Relaxed structures from a DFT study of interstitial Na in BaTiO3 (P4mm)

They can include metastable forms and reference structures, such as a clean host or a free molecule. Learned potentials proposed many of the starting structures, and made any amorphous part.

A periodic cell (Ba12NaO36Ti12, charge +1), relaxed in r2SCAN:
61
Lattice="-3.972 -7.944 -4.1134 3.972 -7.944 4.1134 -7.944 3.972 4.1134" pbc="T T T"
Ti -5.988 -5.932 -2.165
Na -3.97 -7.951 -2.061
O -1.966 -11.915 -2.021
O -7.937 -5.947 -2.018
O -3.962 -5.891 -1.987
O -1.974 -3.963 -2.021
Ba -3.958 -11.887 -0.022
Ba -0.031 -7.939 -0.02
Ba -7.963 -3.976 -0.029
Ba -3.968 -3.997 -0.014
O -1.97 -13.911 0.116
O -5.927 -9.908 0.115
O -9.934 -5.951 0.1
O -5.945 -2.003 0.117
O -1.971 -1.978 0.103
O -1.987 -9.926 0.159
O -5.953 -5.964 0.156
O -1.982 -5.956 0.155
Ba -3.951 -7.924 0.399
Ti -5.961 -9.93 1.949
Ti -9.918 -5.998 1.938
Ti -9.914 -1.979 1.948
Ti -2.026 -2.004 1.947
Ti -1.961 -9.958 1.997
O 1.962 -7.936 2.041
Ti -6.004 -5.925 1.998
Ti -1.958 -5.925 2.001
Ti -5.969 -1.989 1.957
O -5.941 -11.917 2.062
O -1.992 -11.922 2.126
O 0.009 -9.958 2.111
O -3.967 -9.933 2.145
O -5.959 -7.952 2.144
O -7.949 -5.971 2.108
O 0.02 -5.93 2.103
O -9.855 -3.96 2.121
O -5.978 -3.967 2.121
O -1.985 -3.964 2.121
O 0.02 -2.062 2.099
O -7.936 -1.961 2.089
O -3.965 -2.01 2.1
O -5.933 0.008 2.086
O -2.054 -0.002 2.119
O -1.958 -7.943 2.158
O -3.963 -5.948 2.153
Ba -3.985 -3.974 4.042
Ba -7.961 -7.972 4.074
Ba 0.025 -7.957 4.077
Ba -3.966 -7.947 4.123
Ba -7.959 0.016 4.068
Ba -3.956 -0.002 4.077
O -5.982 -9.949 4.225
O -5.99 -5.97 4.2
O -1.947 -5.954 4.198
O -5.973 -1.961 4.187
Ti -5.997 -5.996 6.029
Ti -1.954 -5.99 6.031
Ti -5.993 -1.968 6.016
O -3.963 -5.978 6.145
O -3.972 -1.981 6.16
Ba -3.991 -3.989 7.798

A periodic cell (Ba26NaO78Ti26, charge +1), relaxed in r2SCAN:
131
Lattice="11.9159 3.972 0 0 11.9159 -4.1134 3.972 0 12.3402" pbc="T T T"
Ti 2.002 9.893 -2.155
Ti 9.92 9.935 -2.155
Ti 9.881 13.868 -2.158
Ti 5.95 9.933 -2.149
O 2 7.944 -1.999
O 5.951 7.943 -1.998
O 3.965 9.914 -1.999
O 7.938 9.933 -2.004
O 11.912 9.937 -2.002
O 2.049 11.924 -1.984
O 5.939 11.917 -2
O 9.908 11.915 -1.999
O 11.919 13.828 -1.984
O 7.94 13.877 -2.007
Ba 3.971 3.975 -0.03
Ba 7.942 3.97 -0.032
Ba 3.969 7.939 -0.019
Ba 7.928 7.948 -0.036
Ba 11.913 7.934 -0.028
Ba 3.955 11.912 -0.014
Ba 7.928 11.908 -0.021
Ba 11.906 11.923 -0.016
O 1.971 1.974 0.111
O 5.951 1.982 0.115
O 9.937 5.944 0.11
O 1.979 5.953 0.116
O 5.957 5.953 0.109
O 5.949 9.927 0.113
O 9.925 9.925 0.114
O 1.973 9.931 0.159
O 9.927 13.904 0.156
Ti 2.005 2.011 1.95
Ti 9.888 5.987 1.946
Ti 5.943 1.983 1.957
Na 11.905 3.968 2.049
Ti 1.975 5.945 1.955
Ti 5.942 5.95 1.951
Ti 2.008 9.887 1.999
Ti 5.962 9.918 1.953
Ti 9.922 9.924 1.952
Ti 9.89 13.868 1.999
O 3.971 2.006 2.11
O 1.999 3.972 2.113
O 5.969 3.969 2.107
O 9.851 3.967 2.128
O 3.973 5.949 2.104
O 7.944 5.972 2.104
O 11.914 6.027 2.126
O 1.985 7.927 2.121
O 5.956 7.936 2.1
O 9.908 7.938 2.107
O 3.972 9.912 2.121
O 7.941 9.923 2.1
O 11.911 9.913 2.109
O 5.951 11.913 2.108
O 9.917 11.899 2.122
O 11.905 13.882 2.159
Ba 3.974 11.911 4.04
Ba 3.975 3.972 4.089
Ba 7.947 3.97 4.094
Ba 3.977 7.919 4.083
Ba 7.945 7.933 4.08
Ba 11.907 7.931 4.093
Ba 7.935 11.899 4.084
Ba 11.894 11.891 4.082
O 5.953 1.987 4.23
O 5.96 5.954 4.231
O 5.97 9.906 4.2
O 9.921 9.917 4.236
O 13.897 9.921 4.235
O 9.909 13.884 4.241
O 13.891 13.867 4.209
O 1.976 1.984 4.275
O 9.93 5.95 4.276
Ba 11.91 3.972 4.552
Ti 5.982 9.887 6.028
Ti 13.863 13.855 6.037
Ti 5.954 1.984 6.07
Ti 5.941 5.944 6.07
Ti 9.886 5.996 6.118
Ti 13.921 5.995 6.116
Ti 9.926 9.936 6.072
Ti 13.892 9.923 6.07
Ti 9.91 13.895 6.076
O 3.975 1.998 6.238
O 7.934 1.975 6.233
O 5.958 3.977 6.222
O 3.969 5.965 6.221
O 7.936 5.966 6.239
O 5.96 7.945 6.216
O 9.916 7.949 6.243
O 13.905 7.955 6.238
O 3.97 9.903 6.164
O 7.935 9.922 6.217
O 11.911 9.928 6.226
O 5.974 11.918 6.161
O 9.916 11.911 6.229
O 13.889 11.914 6.221
O 11.915 13.887 6.215
O 9.912 3.963 6.277
O 13.906 3.969 6.278
O 11.912 5.973 6.275
Ba 3.967 11.914 7.779
Ba 3.976 3.99 8.204
Ba 7.943 3.983 8.201
Ba 3.964 7.95 8.202
Ba 7.933 7.946 8.209
Ba 11.894 7.96 8.207
Ba 7.925 11.911 8.203
Ba 11.897 11.906 8.2
O 5.972 2.002 8.316
Ba 11.897 3.969 8.255
O 5.951 5.966 8.348
O 13.893 5.987 8.321
O 5.939 9.94 8.344
O 9.915 9.933 8.348
O 13.896 9.937 8.347
O 13.906 13.909 8.341
O 9.912 5.97 8.353
Ti 5.978 2.014 10.142
Ti 13.863 5.993 10.149
Ti 5.946 5.957 10.187
Ti 9.905 5.964 10.194
O 3.973 2.01 10.279
O 7.938 1.992 10.335
O 5.959 3.976 10.329
O 9.929 3.97 10.336
O 13.88 3.974 10.272
O 7.94 5.956 10.343
O 11.917 5.968 10.326
O 13.894 7.948 10.334

A periodic cell (Ba12NaO36Ti12, charge +1), relaxed in HSE06:
61
Lattice="-3.972 -7.944 -4.1134 3.972 -7.944 4.1134 -7.944 3.972 4.1134" pbc="T T T"
Ti -5.997 -5.93 -2.185
Na -3.973 -7.95 -2.082
O -1.958 -11.916 -2.018
O -3.941 -10.008 -2.004
O -7.935 -5.942 -2.012
O -3.957 -5.888 -1.977
O -1.969 -3.961 -2.016
Ba -3.962 -11.884 -0.04
Ba -0.038 -7.938 -0.035
Ba -7.965 -3.97 -0.039
Ba -3.975 -4.003 -0.029
O -1.971 -13.908 0.143
O -5.924 -9.904 0.14
O -9.928 -5.952 0.125
O -5.944 -2.003 0.143
O -1.974 -1.98 0.134
O -1.986 -9.93 0.189
O -5.957 -5.963 0.186
O -1.979 -5.951 0.188
Ba -3.953 -7.914 0.439
Ti -5.965 -9.93 1.926
Ti -9.922 -6.006 1.914
Ti -9.916 -1.979 1.923
Ti -5.978 -1.992 1.934
Ti -2.039 -2.009 1.929
Ti -1.963 -9.964 1.978
O 1.964 -7.936 2.043
Ti -6.017 -5.924 1.978
Ti -1.961 -5.922 1.985
O -5.939 -11.915 2.07
O -1.993 -11.922 2.133
O 0.015 -9.958 2.119
O -7.939 -9.928 2.053
O -3.964 -9.93 2.145
O -5.956 -7.956 2.145
O -7.945 -5.973 2.119
O 0.026 -5.929 2.106
O -9.852 -3.957 2.129
O -5.977 -3.969 2.132
O -1.984 -3.964 2.13
O -7.932 -1.955 2.095
O -3.961 -2.013 2.108
O -5.928 0.011 2.085
O -2.059 -0.002 2.124
O -1.957 -7.945 2.157
O -3.957 -5.949 2.159
Ba -3.982 -3.978 4.029
Ba -7.956 -7.979 4.062
Ba 0.023 -7.954 4.06
Ba -3.968 -7.946 4.107
Ba -7.955 0.028 4.053
Ba -3.954 -0.001 4.061
O -5.995 -5.972 4.221
O -1.94 -5.957 4.218
O -5.975 -1.958 4.209
O -5.98 -9.949 4.25
Ti -6.008 -6.005 6.004
Ti -1.954 -5.996 6.003
Ti -6.002 -1.966 5.992
O -3.958 -5.975 6.148
Ba -3.991 -3.994 7.74

A periodic cell (Ba12NaO36Ti12, net moment 1 μB), relaxed in HSE06:
61
Lattice="-3.972 -7.944 -4.1134 3.972 -7.944 4.1134 -7.944 3.972 4.1134" pbc="T T T"
Ti -5.988 -5.934 -2.179
Na -3.978 -7.95 -2.083
O -1.963 -11.916 -2.023
O -7.943 -5.941 -2.011
O -3.962 -5.887 -1.976
O -1.973 -3.965 -2.022
Ba -3.955 -11.881 -0.038
Ba -0.037 -7.936 -0.036
Ba -7.963 -3.97 -0.035
Ba -3.97 -4.006 -0.029
O -1.97 -13.906 0.131
O -5.925 -9.905 0.136
O -9.929 -5.952 0.117
O -5.945 -2.002 0.133
O -1.974 -1.982 0.121
O -1.985 -9.928 0.181
O -5.957 -5.963 0.178
O -1.979 -5.953 0.177
Ba -3.943 -7.915 0.45
Ti -5.96 -9.932 1.933
Ti -9.916 -5.997 1.922
Ti -9.911 -1.975 1.933
Ti -5.965 -1.99 1.941
Ti -2.026 -2.01 1.933
Ti -1.955 -9.965 1.986
O 1.964 -7.937 2.041
Ti -6.009 -5.925 1.983
Ti -1.951 -5.924 1.99
O -5.947 -11.913 2.066
O -1.999 -11.921 2.129
O 0.013 -9.959 2.12
O -7.94 -9.929 2.056
O -3.974 -9.924 2.149
O -5.957 -7.955 2.142
O -7.947 -5.975 2.121
O 0.024 -5.931 2.109
O -9.856 -3.965 2.122
O -5.982 -3.971 2.126
O -1.991 -3.965 2.126
O 0.023 -2.065 2.109
O -7.938 -1.96 2.098
O -3.969 -2.014 2.11
O -5.935 0.01 2.081
O -2.065 -0.001 2.117
O -1.963 -7.944 2.157
O -3.968 -5.955 2.162
Ba -3.983 -3.978 4.025
Ba -7.956 -7.978 4.067
Ba 0.03 -7.956 4.066
Ba -3.964 -7.945 4.124
Ba -7.953 0.027 4.058
Ba -3.95 -0.001 4.06
O -5.979 -9.948 4.244
O -5.994 -5.972 4.215
O -1.943 -5.956 4.213
O -5.975 -1.958 4.203
Ti -6.001 -5.998 6.013
Ti -1.945 -5.994 6.012
Ti -5.996 -1.962 6
O -3.962 -5.974 6.152
Ba -3.991 -3.992 7.735

A periodic cell (Ba12NaO36Ti12, charge +1), relaxed in DD-RSH-CAM:
61
Lattice="-3.972 -7.944 -4.1134 3.972 -7.944 4.1134 -7.944 3.972 4.1134" pbc="T T T"
Ti -5.997 -5.93 -2.188
Na -3.973 -7.95 -2.079
O -1.96 -11.916 -2.024
O -3.938 -10 -2.007
O -7.935 -5.944 -2.016
O -3.955 -5.895 -1.979
O -1.972 -3.961 -2.022
Ba -3.961 -11.879 -0.043
Ba -0.042 -7.936 -0.039
Ba -7.965 -3.97 -0.041
Ba -3.975 -4.006 -0.03
O -9.925 -5.954 0.131
O -1.976 -1.983 0.144
O -1.973 -13.905 0.153
O -5.925 -9.906 0.151
O -1.984 -9.932 0.202
O -5.959 -5.961 0.199
O -1.978 -5.95 0.201
O -5.944 -2.005 0.15
Ba -3.952 -7.913 0.439
Ti -5.966 -9.93 1.925
Ti -9.921 -6.006 1.908
Ti -9.916 -1.977 1.917
Ti -5.978 -1.992 1.932
Ti -2.038 -2.01 1.928
Ti -1.962 -9.966 1.979
O 1.965 -7.936 2.041
Ti -6.02 -5.922 1.981
Ti -1.958 -5.92 1.987
O -5.942 -11.916 2.07
O -1.992 -11.925 2.133
O 0.016 -9.958 2.117
O -7.939 -9.929 2.055
O -3.964 -9.93 2.143
O -5.957 -7.957 2.141
O -7.947 -5.971 2.119
O 0.028 -5.929 2.104
O -9.86 -3.955 2.124
O -5.977 -3.968 2.132
O -1.982 -3.963 2.13
O -7.933 -1.957 2.092
O -3.96 -2.011 2.107
O -5.93 0.012 2.079
O -2.051 -0.002 2.122
O -1.958 -7.945 2.156
O -3.955 -5.949 2.158
Ba -3.983 -3.978 4.027
Ba -7.957 0.029 4.048
Ba -7.958 -7.979 4.059
Ba 0.025 -7.955 4.058
Ba -3.968 -7.946 4.105
Ba -3.951 -0.001 4.057
O -5.997 -5.973 4.225
O -1.938 -5.956 4.223
O -5.976 -1.958 4.214
O -5.978 -9.948 4.255
Ti -6.01 -6.007 5.999
Ti -1.952 -5.997 5.999
Ti -6.003 -1.965 5.987
O -3.958 -5.974 6.146
Ba -3.994 -3.996 7.742

A periodic cell (Ba12NaO36Ti12, net moment 1 μB), relaxed in DD-RSH-CAM:
61
Lattice="-3.972 -7.944 -4.1134 3.972 -7.944 4.1134 -7.944 3.972 4.1134" pbc="T T T"
Ti -5.966 -5.945 -2.188
Na -4.002 -7.982 -2.071
O -3.836 -10.027 -2.008
O -6.049 -7.812 -1.987
O -3.968 -5.903 -1.984
O -1.985 -3.961 -2.019
Ba -7.955 -3.963 -0.052
Ba -3.934 -11.882 -0.03
Ba -0.047 -7.941 -0.031
Ba -3.955 -4.003 -0.03
O -1.968 -13.876 0.134
O -5.924 -9.9 0.088
O -9.911 -5.953 0.1
O -5.967 -2.01 0.148
O -1.961 -1.967 0.092
O -1.97 -9.932 0.207
O -1.989 -5.977 0.216
O -5.957 -5.944 0.203
Ba -3.922 -7.89 0.452
Ti -5.955 -9.924 1.897
Ti -9.923 -6.008 1.895
Ti -9.894 -1.997 1.912
Ti -5.926 -1.992 1.943
Ti -1.936 -9.96 1.994
Ti -6.012 -5.904 1.987
Ti -1.938 -5.894 2.015
Ti -2.01 -2.007 1.97
O -3.997 -13.854 2.086
O 0.014 -9.954 2.132
O -3.999 -9.935 2.119
O -9.877 -7.962 2.07
O -5.965 -7.985 2.12
O -7.936 -5.979 2.126
O 0.037 -5.948 2.113
O -1.984 -4.063 2.147
O -9.872 -3.958 2.103
O -6.006 -3.979 2.141
O -7.989 -1.954 2.102
O -4.087 -2.005 2.118
O -5.959 0.031 2.082
O -1.991 -11.898 2.152
O -1.97 -7.994 2.18
O -3.992 -5.971 2.178
Ba -3.992 -3.992 4.039
Ba -7.972 0.033 4.044
Ba -7.946 -7.974 4.061
Ba 0.049 -7.964 4.063
Ba -3.965 -7.95 4.117
Ba -3.947 0.014 4.056
O -5.981 -9.946 4.241
O -6.001 -5.977 4.244
O -1.943 -5.973 4.215
O -6 -1.959 4.205
Ti -5.989 -6.008 6.042
Ti -1.931 -5.999 6.006
Ti -5.995 -1.962 5.983
O -3.976 -5.963 6.148
O -3.964 -1.994 6.141
O -5.97 -3.953 6.153
O -1.99 -3.959 6.159
Ba -3.982 -3.979 7.742
